Computed properties of Ta3Nb2Rh (P4/mmm)

This crystal was modelled from Ta3Mo2Rh (P4/mmm) by replacing Mo by Nb.

Structure relaxed by r2SCAN in the program VASP. Also run on that structure: RPA@r2SCAN (VASP). Relaxed separately: PBEsol (VASP) and the machine-learned potential SevenNet-l3i5.

Computing times, on virtual CPUs of a shared Intel Xeon server
Method | k-points | One run
r2SCAN (VASP) | 13×13×4 | not given
r2SCAN (GPAW) | 13×13×4 | 4.3 min on 8 CPUs
PBEsol (VASP) | 13×13×4 | not given
MS-PBEl (VASP) | 13×13×4 | not given
RPA@r2SCAN (VASP) | n/a | not given
SevenNet-l3i5 | n/a | under 1 s on 1 CPU
PBEsol+DMFT (w2dynamics) | 12×12×4 | not given
One run is the wall time to compute the 6-atom cell from scratch, at fixed geometry with those k-points, plus any analysis of its bands, orbitals and charges, which differs between methods. The RPA's time for a cell covers about twenty starts of its program, on the primitive cell and several k-meshes, which count as one run. DMFT's k-points and times are for primitive cells, which can have fewer atoms, and one run covers its bands and all the iterations of its loop.

The RPA's numerical error is about 5 meV per atom in a crystal with a clear gap and 15 in one without, or at times three times that, so it doesn't resolve smaller differences. The density of states is a broadened average over interpolated bands, and can be 20% or more from the value at the Fermi level itself.

Tetragonal, P4/mmm (No. 123), with a = 3.267 Å, c = 9.711 Å
Nb 2h (1/2, 1/2, 0.171)
Rh 1d (1/2, 1/2, 1/2)
Ta 1a (0, 0, 0), 2g (0, 0, 0.338)

At 0 K, SevenNet-l3i5 finds no imaginary vibration in a supercell of 24 atoms.

Formation energy (eV/atom): r2SCAN gives −0.201, PBEsol gives −0.186, RPA@r2SCAN gives −0.182, SevenNet-l3i5 gives −0.228
Volume per atom (Å³): r2SCAN gives 17.27, PBEsol gives 16.90, SevenNet-l3i5 gives 17.60
Bulk modulus (GPa): SevenNet-l3i5 gives 210
Density of states at E_F (states/eV per atom): r2SCAN gives 0.78, PBEsol gives 0.81

It has no band gap in r2SCAN, and the states at the Fermi level are mainly Ta d and Nb d. Dynamical mean-field theory (PBEsol+DMFT in w2dynamics; U = 3 eV and J = 0.48 eV on Nb d; U = 4.5 eV and J = 0.67 eV on Rh d) describes the paramagnet at 600 K. Such results depend on U and J. The paramagnet is a Fermi liquid. It has a mass enhancement of 1.1 and no large unscreened d moment.